Relaxed structures: WSiC2

In WSiC2, one Si atom in 7 was replaced by B or Al. All runs used one cell of 28 atoms, in which the atoms and the lattice relaxed.

B substituting for Si in WSiC2 (R3m), 1 in 7, relaxed in PBEsol (GPAW):
{"group": "R3", "cell": {"a": 8.12, "c": 16.556}, "sites": [["B", "3a", 0, 0, 0.0578], ["C", "3a", 0, 0, 0.4203], ["C", "3a", 0, 0, 0.9526], ["C", "9b", 0.0433, 0.2182, 0.0867], ["C", "9b", 0.0523, 0.2389, 0.604], ["C", "9b", 0.1455, 0.7112, 0.9368], ["C", "9b", 0.1461, 0.7189, 0.4216], ["Si", "9b", 0.0536, 0.2441, 0.723], ["Si", "9b", 0.1418, 0.7188, 0.0555], ["W", "3a", 0, 0, 0.5478], ["W", "9b", 0.0462, 0.2422, 0.2133], ["W", "9b", 0.1501, 0.7084, 0.5496]]}

Al substituting for Si in WSiC2 (R3m), 1 in 7, relaxed in PBEsol (GPAW):
{"group": "R3", "cell": {"a": 8.258, "c": 16.587}, "sites": [["Al", "3a", 0, 0, 0.3433], ["C", "3a", 0, 0, 0.215], ["C", "3a", 0, 0, 0.7079], ["C", "9b", 0.0404, 0.2367, 0.8891], ["C", "9b", 0.0502, 0.2518, 0.3773], ["C", "9b", 0.1351, 0.7194, 0.2251], ["C", "9b", 0.1416, 0.7105, 0.7074], ["Si", "9b", 0.0442, 0.2366, 0.007], ["Si", "9b", 0.1423, 0.7129, 0.3419], ["W", "3a", 0, 0, 0.8361], ["W", "9b", 0.0464, 0.2233, 0.5], ["W", "9b", 0.1439, 0.7211, 0.8346]]}
